Computed properties of Ca2NiAuN (P4/mmm)

The starting structure is a calculated one from the Alexandria database (agm001611325).

Structure relaxed by r2SCAN in our DFT code. Relaxed separately: the hybrid HSE06 (our DFT code).

Computing times, on virtual CPUs of a shared AMD EPYC server
Method | k-points | One run
r2SCAN (our DFT code) | 7×7×10 | 26 s on 1 CPU
r2SCAN+rVV10 (our DFT code) | 7×7×10 | 26 s on 1 CPU
OFR2 (VASP) | 7×7×10 | not given
HSE06 (our DFT code) | 6×6×8 | 1.8 min on 2 CPUs
One run is the wall time to compute the 5-atom cell from scratch, at fixed geometry with those k-points, plus any analysis of its bands, orbitals and charges, which differs between methods.

The properties listed below are for a state with no moment on Ni. The plasma energy is the unscreened one, from the bands' slopes on the Fermi surface, which was sampled on a fine grid of its own, and not on the k-mesh. It is not the plasmon's energy, which is shifted by transitions between bands. Among metals that have been measured, Drude fits to optical data mostly come within 10% of such values for simple and noble metals. They are up to about 40% lower for transition metals and their compounds, and lower still for strongly correlated ones. The mean over directions is a root mean square, and can be far from the value in any one direction: here the values in the basal plane and along c differ by a factor of up to 1.7. Spin-orbit coupling can matter with Au: in tests on metals with 5d elements, it lowered the plasma energy by 5% typically and 17% at most. The resistivity is only the part that phonons cause in a perfect, ordered crystal, by the Boltzmann equation with harmonic phonons and no thermal expansion. In tests, half of 74 compounds measured 1.1 to 2 times r2SCAN's value, or 1.2 to 2.1 times PBEsol's, in part from their defects. A quarter measured more, carbides often several times as much, and a few about a third less than was computed. Spin-orbit coupling is left out, and can matter with Au: in tests with Ta, W, Re, Ir and Pt, leaving it out put the resistivity 4 to 36% low. The mean over directions is the inverse of the mean conductivity, and is near a polycrystal's value. HSE06 tends to make a metal's bands too wide and its moments too large, so a GGA is often nearer to measurement.

Property | r2SCAN | HSE06
Formation energy (eV/atom) | −0.770 | −0.615
Volume per atom (Å³) | 17.87 | 18.14
Resistivity from phonons at 300 K (mean over directions), in μΩ cm | 16.5 | n/a
Drude plasma energy (mean over directions), in eV | 3.17 | n/a

It has no band gap in r2SCAN. It has none in HSE06 either.

At 0 K, r2SCAN finds no imaginary vibration in a supercell of 80 atoms.

data_Ca2NiAuN
_symmetry_space_group_name_H-M 'P4/mmm'
_symmetry_Int_Tables_number 123
_cell_length_a 4.996
_cell_length_b 4.996
_cell_length_c 3.58
_cell_angle_alpha 90
_cell_angle_beta 90
_cell_angle_gamma 90
loop_
_atom_site_label
_atom_site_fract_x
_atom_site_fract_y
_atom_site_fract_z
N1 0 0 0.5
Ca1 0 0.5 0.5
Ni1 0 0 0
Au1 0.5 0.5 0